Relaxed structures: SrLi4CTe

Films of SrLi4CTe with (11-20) faces were cut to different thicknesses. Each has the bulk's composition, and bare surfaces. Indices refer to the conventional cell of the ordered crystal (R3m). The in-plane lattice was held at the bulk's, and all atoms relaxed.

The (11-20) surface of SrLi4CTe (R3m), 4.3 Å film, relaxed in PBE (GPAW):
14
Lattice="8.4715 -0.0019 0 -2.1456 7.0687 0 0 0 15.1281" pbc="T T F"
Li 3.298 2.699 5.692
Te 5.045 4.992 6.063
Li 2.564 0.044 6.282
Sr -0.485 3.351 6.764
Li 2.246 4.555 6.866
Li 3.251 6.803 7.106
C 1.986 2.291 7.233
C 0.913 5.825 7.895
Li 4.324 3.268 8.022
Li 3.318 1.02 8.262
Sr -1.558 6.886 8.364
Li 1.491 3.578 8.846
Te 6.118 1.458 9.066
Li 2.226 6.234 9.436

The (11-20) surface of SrLi4CTe (R3m), 6.4 Å film, relaxed in PBE (GPAW):
21
Lattice="8.4715 -0.0019 0 -2.1456 7.0687 0 0 0 17.2562" pbc="T T F"
Li 1.891 0.476 5.698
Li 3.663 2.694 5.8
Te 5.161 5.045 6.082
Sr -0.377 3.353 6.495
Li 3.421 7.024 6.456
C 2.003 2.104 6.825
Li 2.339 4.257 7.219
Te 6.124 1.438 8.628
Li 3.292 1.838 8.628
Li 1.274 2.667 8.628
Li 5.101 3.97 8.628
C 0.559 4.715 8.628
Li 1.55 6.466 8.628
Sr -1.458 6.739 8.628
Li 2.339 4.257 10.037
C 2.003 2.104 10.431
Sr -0.377 3.353 10.762
Li 3.421 7.024 10.8
Te 5.161 5.045 11.174
Li 3.663 2.694 11.456
Li 1.891 0.476 11.559

The (11-20) surface of SrLi4CTe (R3m), 8.5 Å film, relaxed in PBE (GPAW):
28
Lattice="8.4715 -0.0019 0 -2.1456 7.0687 0 0 0 19.3843" pbc="T T F"
Te 4.941 5.246 6.004
Li 2.281 5.87 6.033
Li 3.211 3.06 6.107
Li 2.222 0.447 6.236
Sr -0.381 3.63 6.662
C 1.812 2.226 7.415
C 0.896 5.974 7.625
Li 1.922 4.186 8.006
Li 3.504 1.019 8.056
Li 4.673 3.866 8.315
Li 3.291 6.319 8.277
Sr -1.708 7.032 8.286
Te 6.132 1.78 8.772
Li 1.94 2.348 9.649
Li 0.867 5.882 9.735
Te 5.06 5.315 10.612
Li 5.746 0.331 11.069
Li 4.364 2.785 11.107
Sr -0.636 3.498 11.098
Li 2.431 4.553 11.328
Li 2.995 0.651 11.378
C 1.969 2.44 11.76
C 0.739 5.76 11.969
Sr 0.692 0.096 12.722
Li 1.149 3.981 13.149
Li 2.139 6.595 13.277
Te 6.014 1.712 13.38
Li 3.354 2.335 13.352

The (11-20) surface of SrLi4CTe (R3m), 10.6 Å film, relaxed in PBE (GPAW):
35
Lattice="8.4715 -0.0019 0 -2.1456 7.0687 0 0 0 21.5124" pbc="T T F"
Li 1.556 0.879 5.373
Li 3.314 3.145 5.553
Te 5.292 5.149 5.781
Li 3.519 6.976 6.328
Sr -0.452 3.49 6.709
C 1.875 2.271 6.789
Li 2.086 4.339 7.468
Li 3.438 1.261 7.611
Li 4.744 3.872 8.226
Sr -1.298 6.883 8.329
Te 6.02 1.47 8.502
C 0.646 5.017 8.881
Li 1.464 2.632 8.978
Li 2.411 6.248 9.15
Li 7.647 0.631 10.756
C 1.276 1.335 10.756
Li 3.403 1.938 10.756
Sr -0.834 3.673 10.756
Li 1.853 4.413 10.756
Te 4.55 5.01 10.756
Li 0.25 6.478 10.756
Li 2.411 6.248 12.362
Li 1.464 2.632 12.535
C 0.646 5.017 12.631
Te 6.02 1.47 13.011
Sr -1.298 6.883 13.183
Li 4.744 3.872 13.287
Li 3.438 1.261 13.901
Li 2.086 4.339 14.044
C 1.875 2.271 14.723
Sr -0.452 3.49 14.804
Li 3.519 6.976 15.184
Te 5.292 5.149 15.732
Li 3.314 3.145 15.959
Li 1.556 0.879 16.14
